Relaxed structures: Cu3PS4

In Cu3PS4, every Cu atom was replaced by Li, Ag or Au. Each began in the structure of Cu3PS4, and the atoms and the lattice relaxed within its symmetry.

Cu3PS4 (P-43m), relaxed in r2SCAN-L (VASP):
{"group": "P-43m", "cell": {"a": 5.178}, "sites": [["Cu", "3c", 0, 0.5, 0.5], ["P", "1a", 0, 0, 0], ["S", "4e", 0.235, 0.235, 0.235]]}

Cu3PS4 (P-43m), relaxed in MS2 (GPAW):
{"group": "P-43m", "cell": {"a": 5.171}, "sites": [["Cu", "3c", 0, 0.5, 0.5], ["P", "1a", 0, 0, 0], ["S", "4e", 0.2346, 0.2346, 0.2346]]}

Cu3PS4 (P-43m), relaxed in BLYP (SIESTA):
{"group": "P-43m", "cell": {"a": 5.365}, "sites": [["Cu", "3c", 0, 0.5, 0.5], ["P", "1a", 0, 0, 0], ["S", "4e", 0.237, 0.237, 0.237]]}

Li3PS4 (P-43m), relaxed in r2SCAN (our DFT code):
{"group": "P-43m", "cell": {"a": 5.39}, "sites": [["Li", "3c", 0, 0.5, 0.5], ["P", "1a", 0, 0, 0], ["S", "4e", 0.2201, 0.2201, 0.2201]]}

Li3PS4 (P-43m), relaxed in PBEsol (our DFT code):
{"group": "P-43m", "cell": {"a": 5.358}, "sites": [["Li", "3c", 0, 0.5, 0.5], ["P", "1a", 0, 0, 0], ["S", "4e", 0.2215, 0.2215, 0.2215]]}

Li3PS4 (P-43m), relaxed in r2SCAN-L (VASP):
{"group": "P-43m", "cell": {"a": 5.356}, "sites": [["Li", "3c", 0, 0.5, 0.5], ["P", "1a", 0, 0, 0], ["S", "4e", 0.2215, 0.2215, 0.2215]]}

Li3PS4 (P-43m), relaxed in MS2 (GPAW):
{"group": "P-43m", "cell": {"a": 5.387}, "sites": [["Li", "3c", 0, 0.5, 0.5], ["P", "1a", 0, 0, 0], ["S", "4e", 0.2204, 0.2204, 0.2204]]}

Li3PS4 (P-43m), relaxed in HSE06 (our DFT code):
{"group": "P-43m", "cell": {"a": 5.389}, "sites": [["Li", "3c", 0, 0.5, 0.5], ["P", "1a", 0, 0, 0], ["S", "4e", 0.2197, 0.2197, 0.2197]]}

Li3PS4 (P-43m), relaxed in BLYP (SIESTA):
{"group": "P-43m", "cell": {"a": 5.522}, "sites": [["Li", "3c", 0, 0.5, 0.5], ["P", "1a", 0, 0, 0], ["S", "4e", 0.2222, 0.2222, 0.2222]]}

Ag3PS4 (P-43m), relaxed in r2SCAN (our DFT code):
{"group": "P-43m", "cell": {"a": 5.587}, "sites": [["Ag", "3c", 0, 0.5, 0.5], ["P", "1a", 0, 0, 0], ["S", "4e", 0.2134, 0.2134, 0.2134]]}

Ag3PS4 (P-43m), relaxed in r2SCAN-L (VASP):
{"group": "P-43m", "cell": {"a": 5.61}, "sites": [["Ag", "3c", 0, 0.5, 0.5], ["P", "1a", 0, 0, 0], ["S", "4e", 0.2123, 0.2123, 0.2123]]}

Ag3PS4 (P-43m), relaxed in MS2 (GPAW):
{"group": "P-43m", "cell": {"a": 5.59}, "sites": [["Ag", "3c", 0, 0.5, 0.5], ["P", "1a", 0, 0, 0], ["S", "4e", 0.2134, 0.2134, 0.2134]]}

Ag3PS4 (P-43m), relaxed in BLYP (SIESTA):
{"group": "P-43m", "cell": {"a": 5.81}, "sites": [["Ag", "3c", 0, 0.5, 0.5], ["P", "1a", 0, 0, 0], ["S", "4e", 0.2131, 0.2131, 0.2131]]}

Au3PS4 (P-43m), unstable to distortion according to a learned potential, relaxed in r2SCAN (our DFT code):
{"group": "P-43m", "cell": {"a": 5.529}, "sites": [["Au", "3c", 0, 0.5, 0.5], ["P", "1a", 0, 0, 0], ["S", "4e", 0.218, 0.218, 0.218]]}

Au3PS4 (P-43m), unstable to distortion according to a learned potential, relaxed in r2SCAN-L (VASP):
{"group": "P-43m", "cell": {"a": 5.573}, "sites": [["Au", "3c", 0, 0.5, 0.5], ["P", "1a", 0, 0, 0], ["S", "4e", 0.216, 0.216, 0.216]]}

Au3PS4 (P-43m), unstable to distortion according to a learned potential, relaxed in MS2 (GPAW):
{"group": "P-43m", "cell": {"a": 5.546}, "sites": [["Au", "3c", 0, 0.5, 0.5], ["P", "1a", 0, 0, 0], ["S", "4e", 0.2171, 0.2171, 0.2171]]}

Au3PS4 (P-43m), unstable to distortion according to a learned potential, relaxed in HSE06 (our DFT code):
{"group": "P-43m", "cell": {"a": 5.542}, "sites": [["Au", "3c", 0, 0.5, 0.5], ["P", "1a", 0, 0, 0], ["S", "4e", 0.2162, 0.2162, 0.2162]]}

Au3PS4 (P-43m), unstable to distortion according to a learned potential, relaxed in BLYP (SIESTA):
{"group": "P-43m", "cell": {"a": 5.771}, "sites": [["Au", "3c", 0, 0.5, 0.5], ["P", "1a", 0, 0, 0], ["S", "4e", 0.2182, 0.2182, 0.2182]]}
